Relaxed structures: HgCdSeTe

The Se and Te atoms of HgCdSeTe were arranged in different patterns on the sites that they share. All patterns used one cell of 16 atoms with 8 of these sites, and the atoms and the lattice relaxed.

HgCdSeTe (P-4m2), relaxed in SOGGA (VASP):
{"group": "P-4m2", "cell": {"a": 4.46, "c": 12.48}, "sites": [["Cd", "1b", 0.5, 0.5, 0], ["Cd", "1c", 0.5, 0.5, 0.5], ["Hg", "2e", 0, 0, 0.2677], ["Se", "2g", 0, 0.5, 0.6144], ["Te", "2g", 0, 0.5, 0.1336]]}

HgCdSeTe (Pmm2), Pmm2 order with 67% unlike pairs, relaxed in r2SCAN (VASP):
{"group": "Pmm2", "cell": {"a": 4.515, "b": 4.518, "c": 6.33}, "sites": [["Cd", "1c", 0.5, 0, 0.9821], ["Hg", "1b", 0, 0.5, 0.5147], ["Se", "1d", 0.5, 0.5, 0.7539], ["Te", "1a", 0, 0, 0.2494]]}

HgCdSeTe (Pmm2), Pmm2 order with 67% unlike pairs, relaxed in PBEsol (VASP):
{"group": "Pmm2", "cell": {"a": 4.472, "b": 4.475, "c": 6.287}, "sites": [["Cd", "1d", 0.5, 0.5, 0.9825], ["Hg", "1a", 0, 0, 0.5152], ["Se", "1c", 0.5, 0, 0.7532], ["Te", "1b", 0, 0.5, 0.2491]]}

HgCdSeTe (Pmm2), Pmm2 order with 67% unlike pairs, relaxed in SOGGA (VASP):
{"group": "Pmm2", "cell": {"a": 4.452, "b": 4.458, "c": 6.259}, "sites": [["Cd", "1d", 0.5, 0.5, 0.9822], ["Hg", "1a", 0, 0, 0.5154], ["Se", "1c", 0.5, 0, 0.7529], ["Te", "1b", 0, 0.5, 0.2495]]}

HgCdSeTe (Fmm2), relaxed in PBEsol (VASP):
{"group": "Fmm2", "cell": {"a": 8.939, "b": 8.953, "c": 25.124}, "sites": [["Cd", "8c", 0, 0.2337, 0.2544], ["Cd", "8c", 0, 0.2411, 0.9955], ["Hg", "8d", 0.2399, 0, 0.8705], ["Hg", "8d", 0.2489, 0, 0.1294], ["Se", "4a", 0, 0, 0.1902], ["Se", "4a", 0, 0, 0.9341], ["Se", "8b", 0.25, 0.25, 0.3117], ["Te", "4a", 0, 0, 0.4329], ["Te", "4a", 0, 0, 0.6953], ["Te", "8b", 0.25, 0.25, 0.0623]]}

HgCdSeTe (Fmm2), relaxed in SOGGA (VASP):
{"group": "Fmm2", "cell": {"a": 8.901, "b": 8.916, "c": 25.008}, "sites": [["Cd", "8c", 0, 0.2332, 0.2544], ["Cd", "8c", 0, 0.241, 0.9954], ["Hg", "8d", 0.2397, 0, 0.8705], ["Hg", "8d", 0.2492, 0, 0.1295], ["Se", "4a", 0, 0, 0.19], ["Se", "4a", 0, 0, 0.9341], ["Se", "8b", 0.25, 0.25, 0.3117], ["Te", "4a", 0, 0, 0.4327], ["Te", "4a", 0, 0, 0.6955], ["Te", "8b", 0.25, 0.25, 0.0624]]}

HgCdSeTe (P-4m2), Pmm2 order with 33% unlike pairs, relaxed in r2SCAN (VASP):
{"group": "P-4m2", "cell": {"a": 4.522, "c": 12.614}, "sites": [["Cd", "2f", 0.5, 0.5, 0.2318], ["Hg", "1a", 0, 0, 0], ["Hg", "1d", 0, 0, 0.5], ["Se", "2g", 0, 0.5, 0.8828], ["Te", "2g", 0, 0.5, 0.3653]]}

HgCdSeTe (P-4m2), Pmm2 order with 33% unlike pairs, relaxed in PBEsol (VASP):
{"group": "P-4m2", "cell": {"a": 4.478, "c": 12.537}, "sites": [["Cd", "2f", 0.5, 0.5, 0.2322], ["Hg", "1a", 0, 0, 0], ["Hg", "1d", 0, 0, 0.5], ["Se", "2g", 0, 0.5, 0.8826], ["Te", "2g", 0, 0.5, 0.3657]]}

HgCdSeTe (P-4m2), Pmm2 order with 33% unlike pairs, relaxed in SOGGA (VASP):
{"group": "P-4m2", "cell": {"a": 4.46, "c": 12.48}, "sites": [["Cd", "2f", 0.5, 0.5, 0.232], ["Hg", "1a", 0, 0, 0], ["Hg", "1d", 0, 0, 0.5], ["Se", "2g", 0, 0.5, 0.8828], ["Te", "2g", 0, 0.5, 0.3658]]}
